Relaxed structures: NbSiC2

In NbSiC2, every Nb atom was replaced by Ta or W. Each began in the structure of NbSiC2, and the atoms and the lattice relaxed within its symmetry.

NbSiC2 (P3m1), relaxed in rev-vdW-DF2 (VASP):
{"group": "P3m1", "cell": {"a": 3.223, "c": 11.031}, "sites": [["C", "1a", 0, 0, 0.2773], ["C", "1b", "1/3", "2/3", 0.7265], ["C", "1c", "2/3", "1/3", 0.0053], ["C", "1c", "2/3", "1/3", 0.501], ["Nb", "1b", "1/3", "2/3", 0.9242], ["Nb", "1c", "2/3", "1/3", 0.1932], ["Si", "1a", 0, 0, 0.4477], ["Si", "1c", "2/3", "1/3", 0.6768]]}

NbSiC2 (P3m1), relaxed in r2SCAN+D3(BJ)-ATM (our DFT code):
{"group": "P3m1", "cell": {"a": 3.216, "c": 10.91}, "sites": [["C", "1a", 0, 0, 0.2759], ["C", "1b", "1/3", "2/3", 0.7271], ["C", "1c", "2/3", "1/3", 0.0046], ["C", "1c", "2/3", "1/3", 0.5004], ["Nb", "1b", "1/3", "2/3", 0.9263], ["Nb", "1c", "2/3", "1/3", 0.1936], ["Si", "1a", 0, 0, 0.447], ["Si", "1c", "2/3", "1/3", 0.677]]}

TaSiC2 (P3m1), relaxed in rev-vdW-DF2 (VASP):
{"group": "P3m1", "cell": {"a": 3.226, "c": 10.946}, "sites": [["C", "1a", 0, 0, 0.2752], ["C", "1b", "1/3", "2/3", 0.729], ["C", "1c", "2/3", "1/3", 0.0031], ["C", "1c", "2/3", "1/3", 0.5009], ["Si", "1a", 0, 0, 0.4473], ["Si", "1c", "2/3", "1/3", 0.6778], ["Ta", "1b", "1/3", "2/3", 0.9266], ["Ta", "1c", "2/3", "1/3", 0.1921]]}

WSiC2 (P3m1), relaxed in rev-vdW-DF2 (VASP):
{"group": "P3m1", "cell": {"a": 3.104, "c": 11.15}, "sites": [["C", "1a", 0, 0, 0.2779], ["C", "1b", "1/3", "2/3", 0.7303], ["C", "1c", "2/3", "1/3", 0.0072], ["C", "1c", "2/3", "1/3", 0.503], ["Si", "1a", 0, 0, 0.4489], ["Si", "1c", "2/3", "1/3", 0.6764], ["W", "1b", "1/3", "2/3", 0.9201], ["W", "1c", "2/3", "1/3", 0.1881]]}

WSiC2 (P3m1), relaxed in r2SCAN+D3(BJ)-ATM (our DFT code):
{"group": "P3m1", "cell": {"a": 3.098, "c": 11.051}, "sites": [["C", "1a", 0, 0, 0.2768], ["C", "1b", "1/3", "2/3", 0.7304], ["C", "1c", "2/3", "1/3", 0.0072], ["C", "1c", "2/3", "1/3", 0.5026], ["Si", "1a", 0, 0, 0.4486], ["Si", "1c", "2/3", "1/3", 0.6766], ["W", "1b", "1/3", "2/3", 0.9215], ["W", "1c", "2/3", "1/3", 0.1883]]}
